Ta2Nb3W (Cmmm)

This crystal was built from Nb5W (Cmmm) by replacing 40% of the Nb by Ta in an ordered pattern.

Structure relaxed by r2SCAN in our DFT code. Relaxed separately: the hybrid HSE06 (our DFT code), PBEsol (our DFT code) and the machine-learned potential PET-OMAD-S.

Computing times, on virtual CPUs of a shared AMD EPYC server
Method | k-points | One run
r2SCAN (our DFT code) | 9×9×12 | 2.4 min on 1 CPU
PBEsol (our DFT code) | 9×9×12 | 62 s on 1 CPU
revTPSS (VASP) | 9×9×12 | not given
HSE06 (our DFT code) | 7×7×10 | 92 s on 6 CPUs
PET-OMAD-S | n/a | under 1 s on 1 CPU
One run is the wall time to compute the 6-atom cell from scratch, at fixed geometry with those k-points, plus any analysis of its bands, orbitals and charges, which differs between methods.

HSE06 tends to make a metal's bands too wide and its moments too large, so a GGA is often nearer to measurement. The density of states is a broadened average over interpolated bands, and can be 20% or more from the value at the Fermi level itself.

{"space_group": "Cmmm (No. 65)", "abc_angstrom": [4.689, 13.798, 3.262], "angles": [90, 90, 90], "sites": [["Nb", "2a", 0, 0, 0], ["Ta", "4i", 0, 0.3366, 0], ["Nb", "4j", 0, 0.1651, 0.5], ["W", "2c", 0, 0.5, 0.5]]}

At 0 K, r2SCAN finds no imaginary vibration at the zone centre.

Property | r2SCAN | HSE06 | PBEsol | PET-OMAD-S
Formation energy (eV/atom) | −0.015 | −0.013 | −0.022 | −0.006
Volume per atom (Å³) | 17.59 | 17.52 | 17.19 | 17.23
Bulk modulus (GPa) | n/a | n/a | 210 | 173
Density of states within 0.4 eV of E_F (states/eV per atom) | 1.16 | 1.00 | 1.18 | n/a
Shear modulus (GPa) | n/a | n/a | 52 | 29
Debye temperature from elasticity (K) | n/a | n/a | 259 | 193

It has no band gap in r2SCAN, and the states at the Fermi level are mainly Nb d and Ta d. It has none in HSE06 either.